Relaxed structures: AuCuAl4

A uniaxial stress strained AuCuAl4 along [001]. Positive strain is tensile. The atoms and the rest of the lattice relaxed, so that the only stress is the imposed one.

AuCuAl4 (I422), -1% uniaxial strain along [001], relaxed in PBEsol (GPAW):
{"group": "I422", "cell": {"a": 6.167, "c": 5.016}, "sites": [["Al", "8j", 0.1526, 0.3474, 0.25], ["Au", "2b", 0, 0, 0.5], ["Cu", "2a", 0, 0, 0]]}

AuCuAl4 (I422), +1% uniaxial strain along [001], relaxed in PBEsol (GPAW):
{"group": "I422", "cell": {"a": 6.139, "c": 5.117}, "sites": [["Al", "8j", 0.1535, 0.3465, 0.25], ["Au", "2b", 0, 0, 0.5], ["Cu", "2a", 0, 0, 0]]}

AuCuAl4 (I422), +2% uniaxial strain along [001], relaxed in PBEsol (GPAW):
{"group": "I422", "cell": {"a": 6.124, "c": 5.168}, "sites": [["Al", "8j", 0.1542, 0.3458, 0.25], ["Au", "2b", 0, 0, 0.5], ["Cu", "2a", 0, 0, 0]]}

AuCuAl4 (I422), +2% uniaxial strain along [001], other dimensions held, relaxed in PBEsol (GPAW):
{"group": "I422", "cell": {"a": 6.153, "c": 5.168}, "sites": [["Al", "8j", 0.154, 0.346, 0.25], ["Au", "2b", 0, 0, 0.5], ["Cu", "2a", 0, 0, 0]]}
